Tetragonal TaSiTe from first principles

The starting structure is a calculated one from the Alexandria database (agm002188362).

Our DFT code relaxed the cell in r2SCAN+D3(BJ), with our DFT code's soft PAW datasets, plane waves to 500 eV, Gaussian smearing of 0.1 eV. A copy was also relaxed with rVV10 (our DFT code).

Computing times, on virtual CPUs of a shared AMD EPYC server
Method | k-points | One run
r2SCAN+D3(BJ) (our DFT code) | 10×10×4 | 38 s on 1 CPU
r2SCAN+D3(BJ) (GPAW) | 10×10×4 | not given
rVV10 (our DFT code) | 10×10×4 | 25 s on 1 CPU
MS-PBEl (VASP) | 10×10×4 | not given
r2SCAN+rVV10 (VASP) | 10×10×4 | not given
HSE06+D3(BJ) (our DFT code) | 10×10×4 | 49 s on 6 CPUs
One run is the wall time to compute the 6-atom cell from scratch, at fixed geometry with those k-points, plus any analysis of its bands, orbitals and charges, which differs between methods.

The density of states is a broadened average over interpolated bands, and can be 20% or more from the value at the Fermi level itself.

Property | Method and value
Formation energy (eV/atom) | r2SCAN+D3(BJ) gives −0.442, rVV10 gives −0.276
Volume per atom (Å³) | r2SCAN+D3(BJ) gives 20.77, rVV10 gives 21.68
Bulk modulus (GPa) | rVV10 gives 57
Density of states at E_F (states/eV per atom) | r2SCAN+D3(BJ) gives 0.39, rVV10 gives 0.44
Shear modulus (GPa) | rVV10 gives 30
Highest phonon at Γ (cm⁻¹) | rVV10 gives 386

It has no band gap in r2SCAN+D3(BJ), and the states at the Fermi level are mainly Ta d. It has none in HSE06+D3(BJ) either.

At 0 K, rVV10 finds no imaginary vibration at the zone centre.

The crystal is tetragonal (P4/nmm). Its primitive cell in POSCAR format:
TaSiTe
1.0
3.5104 0 0
0 3.5104 0
0 0 10.1107
Si Te Ta
2 2 2
Direct
0 0 0
0.5 0.5 0
0.5 0 0.6634
0 0.5 0.3366
0.5 0 0.1925
0 0.5 0.8075